Relaxed structures: Fe4Pt3Ni

The amount of Co in Fe4Pt3Ni was varied, by putting it in place of one Pt atom (next to 8 Fe, 2 Ni and 2 Pt) in cells of 32 and 16 atoms. In each cell the atoms and the lattice relaxed.

Co substituting for Pt (next to 8 Fe, 2 Ni and 2 Pt) in Fe4Pt3Ni (C2/m), 8.33% Co, spin-polarized, relaxed in PBEsol:
32
Lattice="0 -7.4231 0 8.2315 0 0.0069 -3.3301 3.7115 6.6135" pbc="T T T"
Ni 0.014 -3.712 0.005
Fe 5.757 -3.712 0.721
Fe 1.664 -5.57 0.796
Fe 1.664 -1.853 0.796
Fe 5.767 0 0.795
Pt -0.789 -5.566 1.585
Pt 3.331 -3.712 1.593
Pt -0.789 -1.858 1.585
Pt 3.329 0 1.598
Fe 4.933 -5.557 2.435
Fe 0.829 -3.712 2.432
Fe 4.933 -1.866 2.435
Fe 0.813 0 2.482
Pt -1.65 -3.712 3.309
Pt 2.439 -1.831 3.333
Pt 6.546 0 3.309
Pt 2.439 1.831 3.333
Fe 4.08 -3.712 4.188
Fe -0.002 -1.793 4.207
Fe 4.033 0 4.224
Fe -0.002 1.793 4.207
Pt 1.563 -3.712 5.026
Pt 5.687 -1.85 5.033
Co 1.583 0 5.011
Pt 5.687 1.85 5.033
Fe -0.877 -3.712 5.825
Fe 3.209 -1.813 5.815
Fe -0.794 0 5.793
Fe 3.209 1.813 5.815
Ni 4.896 -3.712 6.619
Ni 0.795 -1.837 6.602
Ni 0.795 1.837 6.602

Co substituting for Pt (next to 8 Fe, 2 Ni and 2 Pt) in Fe4Pt3Ni (C2/m), 8.33% Co, spin-polarized, relaxed in r2SCAN:
32
Lattice="0 -7.6051 0 8.2406 0 -0.0681 -3.3942 3.8026 6.7312" pbc="T T T"
Ni 0.027 -3.803 0.009
Ni 0.001 0 0.006
Fe 5.78 -3.803 0.637
Fe 5.79 0 0.72
Fe 1.679 -5.708 0.763
Fe 1.679 -1.897 0.763
Pt -0.78 -5.701 1.631
Pt 3.352 -3.803 1.591
Pt -0.78 -1.904 1.631
Pt 3.344 0 1.62
Fe 4.935 -5.688 2.401
Fe 0.818 -3.803 2.426
Fe 4.935 -1.917 2.401
Fe 0.803 0 2.493
Pt 2.416 -1.893 3.342
Pt 6.507 0 3.286
Pt 2.416 1.893 3.342
Pt -1.673 -3.803 3.372
Fe 4.034 -3.803 4.243
Fe -0.048 -1.829 4.295
Fe 3.961 0 4.285
Fe -0.048 1.829 4.295
Pt 5.623 -1.893 5.029
Co 1.504 0 5.028
Pt 5.623 1.893 5.029
Pt 1.486 -3.803 5.054
Fe -0.956 -3.803 5.938
Fe 3.143 -1.874 5.88
Fe -0.871 0 5.898
Fe 3.143 1.874 5.88
Ni 0.732 -1.903 6.696
Ni 0.732 1.903 6.696

Co substituting for Pt (next to 8 Fe, 2 Ni and 2 Pt) in Fe4Pt3Ni (C2/m), 16.7% Co, spin-polarized, relaxed in PBEsol:
16
Lattice="-4.093 -1.8502 0.0025 -0.7718 1.8504 -6.5904 4.0923 -5.5493 -0.0019" pbc="T T T"
Fe 0.859 -3.69 -5.886
Fe -3.21 -1.856 -5.798
Pt -1.552 -3.706 -5.003
Pt -1.564 0.007 -5.009
Fe 0.041 -1.838 -4.172
Fe 0.033 -5.563 -4.115
Pt 1.629 -3.727 -3.284
Pt -2.428 -1.823 -3.26
Fe -0.795 -3.765 -2.395
Fe -0.811 0.053 -2.374
Co 0.793 -5.546 -1.6
Pt 0.773 -1.854 -1.584
Fe 2.479 -3.731 -0.825
Fe -1.682 -1.803 -0.796
Ni 0.016 -7.379 -0.009
Ni 0.011 -3.722 -0.019

Co substituting for Pt (next to 8 Fe, 2 Ni and 2 Pt) in Fe4Pt3Ni (C2/m), 16.7% Co, spin-polarized, relaxed in r2SCAN:
16
Lattice="-4.074 -1.9124 0.065 -0.6657 1.9084 -6.6672 4.0724 -5.7337 -0.0684" pbc="T T T"
Ni -4.714 -0.007 -6.583
Fe 0.967 -3.814 -6.046
Fe -3.076 -1.926 -5.861
Pt -1.422 -3.837 -5.037
Pt -1.459 0.007 -5.016
Fe 0.122 -1.892 -4.264
Fe 0.12 -5.762 -4.171
Pt 1.652 -3.831 -3.389
Pt -2.352 -1.907 -3.275
Fe -0.767 -3.901 -2.364
Fe -0.802 0.063 -2.336
Co 0.779 -5.731 -1.684
Pt 0.755 -1.914 -1.648
Fe 2.462 -3.841 -0.869
Fe -1.691 -1.877 -0.752
Ni 0.016 -3.819 -0.003
